Relaxed structures: Hg2Zn3S2Te3

Films of Hg2Zn3S2Te3 were cut with (010) or (100) faces. Each has the bulk's composition, and bare surfaces. Indices refer to the conventional cell of the ordered crystal (Imm2). The in-plane lattice was held at the bulk's, and all atoms relaxed.

The (100) surface of Hg2Zn3S2Te3 (Imm2), 8.4 Å film, relaxed in r2SCAN (VASP):
40
Lattice="30.217 0 0 0 4.2665 0 0 0 19.2969" pbc="T T F"
S 1.751 0 5.839
S 7.767 0 6.241
Te 24.5 0 6.154
Hg 0.566 2.133 6.378
Te 14.231 0 6.469
Zn 6.812 2.133 6.548
Te 19.526 0 7.003
Hg 12.612 2.133 7.209
Zn 23.611 2.133 7.337
Zn 2.995 0 7.781
Hg 26.674 0 7.88
Te 4.575 2.133 7.872
Zn 18.407 2.133 7.961
Te 28.535 2.133 8.011
Zn 8.791 0 8.303
Te 10.321 2.133 8.702
Hg 15.249 0 9.04
Zn 21.05 0 9.131
S 22.304 2.133 9.199
S 16.784 2.133 9.546
S 1.676 0 9.751
S 7.196 0 10.098
Zn 5.941 2.133 10.165
Hg 0.141 2.133 10.257
Te 25.429 0 10.595
Zn 23.899 2.133 10.994
Zn 3.298 0 11.336
Te 13.427 0 11.285
Te 19.684 0 11.425
Hg 11.566 2.133 11.417
Zn 18.103 2.133 11.516
Zn 8.503 0 11.96
Hg 27.72 0 12.088
Te 4.418 2.133 12.294
Zn 21.92 0 12.749
Te 29.34 2.133 12.828
Hg 15.675 0 12.919
Te 9.391 2.133 13.143
S 22.875 2.133 13.056
S 16.86 2.133 13.458

The (100) surface of Hg2Zn3S2Te3 (Imm2), 8.4 Å film, relaxed in PBEsol (VASP):
40
Lattice="29.9755 0 0 0 4.2379 0 0 0 19.2969" pbc="T T F"
S 1.742 0 5.843
Te 24.312 0 6.167
S 7.723 0 6.264
Hg 0.562 2.119 6.372
Te 14.133 0 6.536
Zn 6.765 2.119 6.592
Te 19.37 0 6.998
Hg 12.53 2.119 7.257
Zn 23.43 2.119 7.355
Zn 2.965 0 7.79
Hg 26.449 0 7.92
Te 4.531 2.119 7.895
Zn 18.258 2.119 7.966
Te 28.297 2.119 7.985
Zn 8.715 0 8.334
Te 10.239 2.119 8.724
Hg 15.124 0 9.112
Zn 20.875 0 9.122
S 22.11 2.119 9.198
S 16.639 2.119 9.552
S 1.652 0 9.745
S 7.122 0 10.099
Hg 0.136 2.119 10.185
Zn 5.888 2.119 10.175
Te 25.226 0 10.572
Zn 23.702 2.119 10.963
Zn 3.27 0 11.331
Te 13.309 0 11.312
Te 19.518 0 11.402
Hg 11.461 2.119 11.377
Zn 17.953 2.119 11.507
Zn 8.443 0 11.942
Hg 27.518 0 12.04
Te 4.382 2.119 12.298
Zn 21.753 0 12.705
Te 29.121 2.119 12.761
Hg 15.549 0 12.925
S 22.711 2.119 13.033
Te 9.324 2.119 13.13
S 16.73 2.119 13.454
